Relaxed structures: Zr4TiNbN6

One point defect at a time was put into Zr4TiNbN6: N vacancy (site 6 of 6); Zr-on-Nb antisite. The perfect cell has 48 atoms. Its lattice was held, and the atoms relaxed.

A neutral N vacancy (site 6 of 6) in Zr4TiNbN6 (P3m1), 48-atom cell, relaxed in r2SCAN:
{"group": "P3m1", "cell": {"a": 6.366, "c": 15.592}, "sites": [["N", "1a", 0, 0, 0.3459], ["N", "1b", "1/3", "2/3", 0.1738], ["N", "1b", "1/3", "2/3", 0.6545], ["N", "1c", "2/3", "1/3", 0.0009], ["N", "1c", "2/3", "1/3", 0.4889], ["N", "3d", 0.0003, 0.5001, 0.8276], ["N", "3d", 0.0025, 0.5012, 0.3447], ["N", "3d", 0.1671, 0.3342, 0.0016], ["N", "3d", 0.1697, 0.3395, 0.4967], ["N", "3d", 0.3299, 0.1649, 0.6585], ["N", "3d", 0.3356, 0.1678, 0.1732], ["Nb", "1a", 0, 0, 0.572], ["Nb", "3d", 0.5112, 0.0224, 0.5768], ["Ti", "1b", "1/3", "2/3", 0.4226], ["Ti", "3d", 0.3275, 0.1637, 0.4209], ["Zr", "1a", 0, 0, 0.0871], ["Zr", "1b", "1/3", "2/3", 0.9137], ["Zr", "1c", "2/3", "1/3", 0.26], ["Zr", "1c", "2/3", "1/3", 0.7446], ["Zr", "3d", 0.0017, 0.5008, 0.0866], ["Zr", "3d", 0.1656, 0.3313, 0.2591], ["Zr", "3d", 0.1698, 0.3395, 0.741], ["Zr", "3d", 0.3375, 0.1687, 0.9161]]}

A neutral N vacancy (site 6 of 6) in Zr4TiNbN6 (P3m1), 48-atom cell, relaxed in PBEsol:
{"group": "P3m1", "cell": {"a": 6.319, "c": 15.482}, "sites": [["N", "1a", 0, 0, 0.0007], ["N", "1a", 0, 0, 0.492], ["N", "1b", "1/3", "2/3", 0.3461], ["N", "1c", "2/3", "1/3", 0.1736], ["N", "1c", "2/3", "1/3", 0.6547], ["N", "3d", 0.0005, 0.5002, 0.001], ["N", "3d", 0.166, 0.3321, 0.1734], ["N", "3d", 0.168, 0.3361, 0.6575], ["N", "3d", 0.3335, 0.1667, 0.8275], ["N", "3d", 0.3343, 0.1671, 0.3457], ["N", "3d", 0.5018, 0.0036, 0.4964], ["Nb", "1b", "1/3", "2/3", 0.574], ["Nb", "3d", 0.3198, 0.1599, 0.5766], ["Ti", "1c", "2/3", "1/3", 0.4218], ["Ti", "3d", 0.1689, 0.3379, 0.4206], ["Zr", "1a", 0, 0, 0.2597], ["Zr", "1a", 0, 0, 0.7437], ["Zr", "1b", "1/3", "2/3", 0.0871], ["Zr", "1c", "2/3", "1/3", 0.9139], ["Zr", "3d", 0.0011, 0.5006, 0.2595], ["Zr", "3d", 0.1637, 0.3274, 0.9163], ["Zr", "3d", 0.3349, 0.1675, 0.0865], ["Zr", "3d", 0.5035, 0.007, 0.7405]]}

A neutral Zr-on-Nb antisite in Zr4TiNbN6 (P3m1), 48-atom cell, relaxed in r2SCAN:
{"group": "P3m1", "cell": {"a": 6.366, "c": 15.592}, "sites": [["N", "1a", 0, 0, 0.0016], ["N", "1a", 0, 0, 0.4889], ["N", "1b", "1/3", "2/3", 0.3455], ["N", "1b", "1/3", "2/3", 0.8284], ["N", "1c", "2/3", "1/3", 0.1735], ["N", "1c", "2/3", "1/3", 0.6542], ["N", "3d", 0.0009, 0.5005, 0.0013], ["N", "3d", 0.1669, 0.3338, 0.1729], ["N", "3d", 0.1689, 0.3377, 0.6602], ["N", "3d", 0.334, 0.167, 0.8287], ["N", "3d", 0.3348, 0.1674, 0.344], ["N", "3d", 0.503, 0.006, 0.4955], ["Nb", "3d", 0.3127, 0.1563, 0.5767], ["Ti", "1c", "2/3", "1/3", 0.4253], ["Ti", "3d", 0.1634, 0.3267, 0.4179], ["Zr", "1a", 0, 0, 0.2579], ["Zr", "1a", 0, 0, 0.7423], ["Zr", "1b", "1/3", "2/3", 0.0867], ["Zr", "1b", "1/3", "2/3", 0.5734], ["Zr", "1c", "2/3", "1/3", 0.9163], ["Zr", "3d", 0.0002, 0.5001, 0.2588], ["Zr", "3d", 0.1665, 0.333, 0.9153], ["Zr", "3d", 0.3338, 0.1669, 0.0868], ["Zr", "3d", 0.5008, 0.0016, 0.744]]}

A neutral Zr-on-Nb antisite in Zr4TiNbN6 (P3m1), 48-atom cell, relaxed in PBEsol:
{"group": "P3m1", "cell": {"a": 6.319, "c": 15.482}, "sites": [["N", "1a", 0, 0, 0.3458], ["N", "1a", 0, 0, 0.8284], ["N", "1b", "1/3", "2/3", 0.1736], ["N", "1b", "1/3", "2/3", 0.654], ["N", "1c", "2/3", "1/3", 0.0013], ["N", "1c", "2/3", "1/3", 0.4918], ["N", "3d", 0.0003, 0.5002, 0.8287], ["N", "3d", 0.0006, 0.5003, 0.3446], ["N", "3d", 0.1664, 0.3327, 0.0012], ["N", "3d", 0.1693, 0.3386, 0.4947], ["N", "3d", 0.3323, 0.1661, 0.6588], ["N", "3d", 0.3327, 0.1664, 0.1732], ["Nb", "3d", 0.5058, 0.0115, 0.5763], ["Ti", "1b", "1/3", "2/3", 0.4239], ["Ti", "3d", 0.3399, 0.1699, 0.4188], ["Zr", "1a", 0, 0, 0.0869], ["Zr", "1a", 0, 0, 0.5741], ["Zr", "1b", "1/3", "2/3", 0.9158], ["Zr", "1c", "2/3", "1/3", 0.258], ["Zr", "1c", "2/3", "1/3", 0.7427], ["Zr", "3d", 0.0002, 0.5001, 0.087], ["Zr", "3d", 0.1666, 0.3332, 0.259], ["Zr", "3d", 0.1674, 0.3349, 0.7437], ["Zr", "3d", 0.3336, 0.1668, 0.9152]]}
